Relaxed structures: ScZrZn2

Films of ScZrZn2 with (110) faces were cut to different thicknesses. Each has the bulk's composition, and bare surfaces. The in-plane lattice was held at the bulk's, and all atoms relaxed.

ScZrZn2 (P4/mmm), relaxed in r2SCAN (our DFT code):
{"group": "P4/mmm", "cell": {"a": 3.279, "c": 6.831}, "sites": [["Sc", "1a", 0, 0, 0], ["Zn", "2h", 0.5, 0.5, 0.2433], ["Zr", "1b", 0, 0, 0.5]]}

ScZrZn2 (P4/mmm), relaxed in PBEsol (our DFT code):
{"group": "P4/mmm", "cell": {"a": 3.244, "c": 6.787}, "sites": [["Sc", "1a", 0, 0, 0], ["Zn", "2h", 0.5, 0.5, 0.2431], ["Zr", "1b", 0, 0, 0.5]]}

ScZrZn2 (P4/mmm), relaxed in r2SCAN+SOC (our DFT code):
{"group": "P4/mmm", "cell": {"a": 3.279, "c": 6.833}, "sites": [["Sc", "1a", 0, 0, 0], ["Zn", "2h", 0.5, 0.5, 0.2433], ["Zr", "1b", 0, 0, 0.5]]}

ScZrZn2 (P4/mmm), relaxed in BLYP (SIESTA):
{"group": "P4/mmm", "cell": {"a": 3.303, "c": 7.033}, "sites": [["Sc", "1a", 0, 0, 0], ["Zn", "2h", 0.5, 0.5, 0.2426], ["Zr", "1b", 0, 0, 0.5]]}

The (110) surface of ScZrZn2 (P4/mmm), 4.6 Å film, relaxed in r2SCAN (our DFT code):
8
Lattice="6.8322 0 0 0 4.637 0 0 0 15.2981" pbc="T T F"
Sc 0 2.318 6.195
Zr 3.416 2.318 6.554
Zn 1.523 0 6.712
Zn 5.309 0 6.712
Zn 1.523 2.318 8.586
Zn 5.309 2.318 8.586
Zr 3.416 0 8.745
Sc 0 0 9.103

The (110) surface of ScZrZn2 (P4/mmm), 4.6 Å film, relaxed in PBEsol (our DFT code):
8
Lattice="6.786 0 0 0 4.5875 0 0 0 15.2981" pbc="T T F"
Sc 0 2.294 6.211
Zr 3.393 2.294 6.556
Zn 1.523 0 6.72
Zn 5.263 0 6.72
Zn 1.523 2.294 8.578
Zn 5.263 2.294 8.578
Zr 3.393 0 8.742
Sc 0 0 9.087

The (110) surface of ScZrZn2 (P4/mmm), 4.6 Å film, relaxed in r2SCAN+SOC (our DFT code):
8
Lattice="6.8302 0 0 0 4.6374 0 0 0 15.2981" pbc="T T F"
Sc 0 2.319 6.193
Zr 3.415 2.319 6.553
Zn 1.521 0 6.713
Zn 5.309 0 6.713
Zn 1.521 2.319 8.585
Zn 5.309 2.319 8.585
Zr 3.415 0 8.745
Sc 0 0 9.105

The (110) surface of ScZrZn2 (P4/mmm), 4.6 Å film, relaxed in BLYP (SIESTA):
8
Lattice="7.0176 0 0 0 4.674 0 0 0 15.2981" pbc="T T F"
Zn 1.687 0 6.426
Zn 5.33 0 6.426
Sc 0 2.337 6.53
Zr 3.509 2.337 6.651
Zr 3.509 0 8.647
Sc 0 0 8.768
Zn 1.687 2.337 8.872
Zn 5.33 2.337 8.872

The (110) surface of ScZrZn2 (P4/mmm), 6.9 Å film, relaxed in r2SCAN (our DFT code):
12
Lattice="6.8322 0 0 0 4.637 0 0 0 17.5963" pbc="T T F"
Sc 0 2.318 6.316
Zn 1.676 0 6.528
Zn 5.156 0 6.528
Zr 3.416 2.318 6.681
Sc 0 0 8.798
Zr 3.416 0 8.798
Zn 1.525 2.318 8.798
Zn 5.307 2.318 8.798
Zr 3.416 2.318 10.915
Zn 1.676 0 11.068
Zn 5.156 0 11.068
Sc 0 2.318 11.28

The (110) surface of ScZrZn2 (P4/mmm), 6.9 Å film, relaxed in PBEsol (our DFT code):
12
Lattice="6.786 0 0 0 4.5875 0 0 0 17.5963" pbc="T T F"
Sc 0 2.294 6.35
Zn 1.661 0 6.547
Zn 5.125 0 6.547
Zr 3.393 2.294 6.732
Sc 0 0 8.798
Zr 3.393 0 8.798
Zn 1.506 2.294 8.798
Zn 5.28 2.294 8.798
Zr 3.393 2.294 10.864
Zn 1.661 0 11.049
Zn 5.125 0 11.049
Sc 0 2.294 11.247

The (110) surface of ScZrZn2 (P4/mmm), 6.9 Å film, relaxed in r2SCAN+SOC (our DFT code):
12
Lattice="6.8302 0 0 0 4.6374 0 0 0 17.5963" pbc="T T F"
Sc 0 2.319 6.317
Zn 1.676 0 6.528
Zn 5.154 0 6.528
Zr 3.415 2.319 6.68
Sc 0 0 8.798
Zr 3.415 0 8.798
Zn 1.525 2.319 8.798
Zn 5.305 2.319 8.798
Zr 3.415 2.319 10.916
Zn 1.676 0 11.068
Zn 5.154 0 11.068
Sc 0 2.319 11.28

The (110) surface of ScZrZn2 (P4/mmm), 6.9 Å film, relaxed in BLYP (SIESTA):
12
Lattice="7.0176 0 0 0 4.674 0 0 0 17.5963" pbc="T T F"
Sc 0 2.337 6.365
Zn 1.717 0 6.456
Zn 5.301 0 6.456
Zr 3.509 2.337 6.7
Sc 0 0 8.798
Zr 3.509 0 8.798
Zn 1.575 2.337 8.798
Zn 5.443 2.337 8.798
Zr 3.509 2.337 10.896
Zn 1.717 0 11.14
Zn 5.301 0 11.14
Sc 0 2.337 11.231

The (110) surface of ScZrZn2 (P4/mmm), 9.2 Å film, relaxed in r2SCAN (our DFT code):
16
Lattice="6.8322 0 0 0 4.637 0 0 0 19.8944" pbc="T T F"
Sc 0 2.318 6.284
Zn 1.845 0 6.512
Zn 4.988 0 6.512
Zr 3.416 2.318 6.725
Sc 0 0 8.661
Zn 1.506 2.318 8.798
Zn 5.326 2.318 8.798
Zr 3.416 0 8.945
Zr 3.416 2.318 10.949
Zn 1.506 0 11.096
Zn 5.326 0 11.096
Sc 0 2.318 11.234
Zr 3.416 0 13.17
Zn 1.845 2.318 13.382
Zn 4.988 2.318 13.382
Sc 0 0 13.61

The (110) surface of ScZrZn2 (P4/mmm), 9.2 Å film, relaxed in PBEsol (our DFT code):
16
Lattice="6.786 0 0 0 4.5875 0 0 0 19.8944" pbc="T T F"
Sc 0 2.294 6.331
Zn 1.822 0 6.544
Zn 4.964 0 6.544
Zr 3.393 2.294 6.776
Sc 0 0 8.666
Zn 1.494 2.294 8.819
Zn 5.292 2.294 8.819
Zr 3.393 0 8.955
Zr 3.393 2.294 10.939
Zn 1.494 0 11.075
Zn 5.292 0 11.075
Sc 0 2.294 11.228
Zr 3.393 0 13.118
Zn 1.822 2.294 13.35
Zn 4.964 2.294 13.35
Sc 0 0 13.563

The (110) surface of ScZrZn2 (P4/mmm), 9.2 Å film, relaxed in r2SCAN+SOC (our DFT code):
16
Lattice="6.8302 0 0 0 4.6374 0 0 0 19.8944" pbc="T T F"
Sc 0 2.319 6.284
Zn 1.844 0 6.512
Zn 4.986 0 6.512
Zr 3.415 2.319 6.724
Sc 0 0 8.66
Zn 1.506 2.319 8.799
Zn 5.325 2.319 8.799
Zr 3.415 0 8.945
Zr 3.415 2.319 10.949
Zn 1.506 0 11.096
Zn 5.325 0 11.096
Sc 0 2.319 11.234
Zr 3.415 0 13.171
Zn 1.844 2.319 13.383
Zn 4.986 2.319 13.383
Sc 0 0 13.61

The (110) surface of ScZrZn2 (P4/mmm), 9.2 Å film, relaxed in BLYP (SIESTA):
16
Lattice="7.0176 0 0 0 4.674 0 0 0 19.8944" pbc="T T F"
Zn 1.924 0 6.29
Zn 5.093 0 6.29
Sc 0 2.337 6.293
Zr 3.509 2.337 6.863
Sc 0 0 8.447
Zr 3.509 0 8.919
Zn 1.471 2.337 8.942
Zn 5.546 2.337 8.942
Zn 1.471 0 10.953
Zn 5.546 0 10.953
Zr 3.509 2.337 10.975
Sc 0 2.337 11.448
Zr 3.509 0 13.031
Sc 0 0 13.601
Zn 1.924 2.337 13.605
Zn 5.093 2.337 13.605

The (110) surface of ScZrZn2 (P4/mmm), 11.5 Å film, relaxed in r2SCAN (our DFT code):
20
Lattice="6.8322 0 0 0 4.637 0 0 0 22.1925" pbc="T T F"
Sc 0 2.318 6.317
Zn 1.858 0 6.525
Zn 4.974 0 6.525
Zr 3.416 2.318 6.679
Sc 0 0 8.649
Zn 1.582 2.318 8.774
Zn 5.25 2.318 8.774
Zr 3.416 0 8.981
Zn 1.499 0 11.096
Zn 5.333 0 11.096
Sc 0 2.318 11.096
Zr 3.416 2.318 11.096
Zr 3.416 0 13.211
Zn 1.582 2.318 13.418
Zn 5.25 2.318 13.418
Sc 0 0 13.544
Zr 3.416 2.318 15.514
Zn 1.858 0 15.668
Zn 4.974 0 15.668
Sc 0 2.318 15.875

The (110) surface of ScZrZn2 (P4/mmm), 11.5 Å film, relaxed in PBEsol (our DFT code):
20
Lattice="6.786 0 0 0 4.5875 0 0 0 22.1925" pbc="T T F"
Sc 0 2.294 6.38
Zn 1.835 0 6.567
Zn 4.951 0 6.567
Zr 3.393 2.294 6.737
Sc 0 0 8.672
Zn 1.573 2.294 8.808
Zn 5.213 2.294 8.808
Zr 3.393 0 8.999
Zn 1.493 0 11.096
Zn 5.293 0 11.096
Sc 0 2.294 11.096
Zr 3.393 2.294 11.096
Zr 3.393 0 13.193
Zn 1.573 2.294 13.385
Zn 5.213 2.294 13.385
Sc 0 0 13.52
Zr 3.393 2.294 15.456
Zn 1.835 0 15.626
Zn 4.951 0 15.626
Sc 0 2.294 15.813

The (110) surface of ScZrZn2 (P4/mmm), 11.5 Å film, relaxed in r2SCAN+SOC (our DFT code):
20
Lattice="6.8302 0 0 0 4.6374 0 0 0 22.1925" pbc="T T F"
Sc 0 2.319 6.317
Zn 1.857 0 6.525
Zn 4.973 0 6.525
Zr 3.415 2.319 6.678
Sc 0 0 8.649
Zn 1.582 2.319 8.774
Zn 5.248 2.319 8.774
Zr 3.415 0 8.981
Zn 1.498 0 11.096
Zn 5.332 0 11.096
Sc 0 2.319 11.096
Zr 3.415 2.319 11.096
Zr 3.415 0 13.212
Zn 1.582 2.319 13.418
Zn 5.248 2.319 13.418
Sc 0 0 13.544
Zr 3.415 2.319 15.515
Zn 1.857 0 15.668
Zn 4.973 0 15.668
Sc 0 2.319 15.876

The (110) surface of ScZrZn2 (P4/mmm), 11.5 Å film, relaxed in BLYP (SIESTA):
20
Lattice="7.0176 0 0 0 4.674 0 0 0 22.1925" pbc="T T F"
Sc 0 2.337 6.321
Zn 1.889 0 6.389
Zn 5.128 0 6.389
Zr 3.509 2.337 6.718
Sc 0 0 8.584
Zn 1.617 2.337 8.797
Zn 5.401 2.337 8.797
Zr 3.509 0 8.953
Zn 1.529 0 11.096
Zn 5.488 0 11.096
Sc 0 2.337 11.096
Zr 3.509 2.337 11.096
Zr 3.509 0 13.239
Zn 1.617 2.337 13.395
Zn 5.401 2.337 13.395
Sc 0 0 13.609
Zr 3.509 2.337 15.475
Zn 1.889 0 15.804
Zn 5.128 0 15.804
Sc 0 2.337 15.871
